Crystal record: GaAl2B3N6 (P-6m2)

The starting structure is that of BN (P6_3/mmc), with 1/6 of the B replaced by Ga and 1/3 of the B replaced by Al in one ordered arrangement.

We optimised the atoms and lattice with plane-wave r2SCAN+D3(BJ) in our DFT code, keeping the symmetry. We then ran the hybrid HSE06 (VASP) on the result. For comparison we relaxed it with rVV10 (our DFT code).

Computing times, on virtual CPUs of a shared Intel Xeon (Granite Rapids) server
Method | k-points | One run
r2SCAN+D3(BJ) (our DFT code) | 13×13×2 | 97 s on 1 CPU
r2SCAN+D3(BJ) (VASP) | 13×13×2 | not given
rVV10 (our DFT code) | 13×13×2 | 83 s on 1 CPU
r2SCAN (our DFT code) | 13×13×2 | 46 s on 1 CPU
HSE06 (VASP) | 7×7×1 | not given
One run is the wall time to compute the 12-atom cell from scratch, at fixed geometry with those k-points, plus any analysis of its bands, orbitals and charges, which differs between methods.

A machine-learned potential finds that this structure, once disturbed, distorts and gains at least 626 meV per atom.

{"space_group": "P-6m2 (No. 187)", "abc_angstrom": [2.877, 2.877, 20.884], "angles": [90, 90, 120], "sites": [["B", "2g", 0, 0, 0.162], ["B", "1a", 0, 0, 0], ["N", "2i", 0.6667, 0.3333, 0.3294], ["N", "2h", 0.3333, 0.6667, 0.162], ["N", "1e", 0.6667, 0.3333, 0], ["N", "1d", 0.3333, 0.6667, 0.5], ["Al", "2g", 0, 0, 0.3295], ["Ga", "1b", 0, 0, 0.5]]}

Al has 3 N at 1.66 Å; Ga has 3 N at 1.66 Å; B has 3 N at 1.66 Å.

Property | r2SCAN+D3(BJ) | HSE06 | rVV10
Band gap (eV) | 1.25 | 2.23 | 0.88
Formation energy (eV/atom) | −0.347 | n/a | −0.295
Volume per atom (Å³) | 12.48 | n/a | 12.81
Harmonic-mean electron mass (m_e) | 0.867 | n/a | 0.809
Harmonic-mean hole mass (m_e) | 0.53 | n/a | 0.53

In r2SCAN+D3(BJ) the gap is indirect; the conduction edge is mainly B p. In VASP, r2SCAN+D3(BJ) gives a formation energy of −0.387 eV/atom.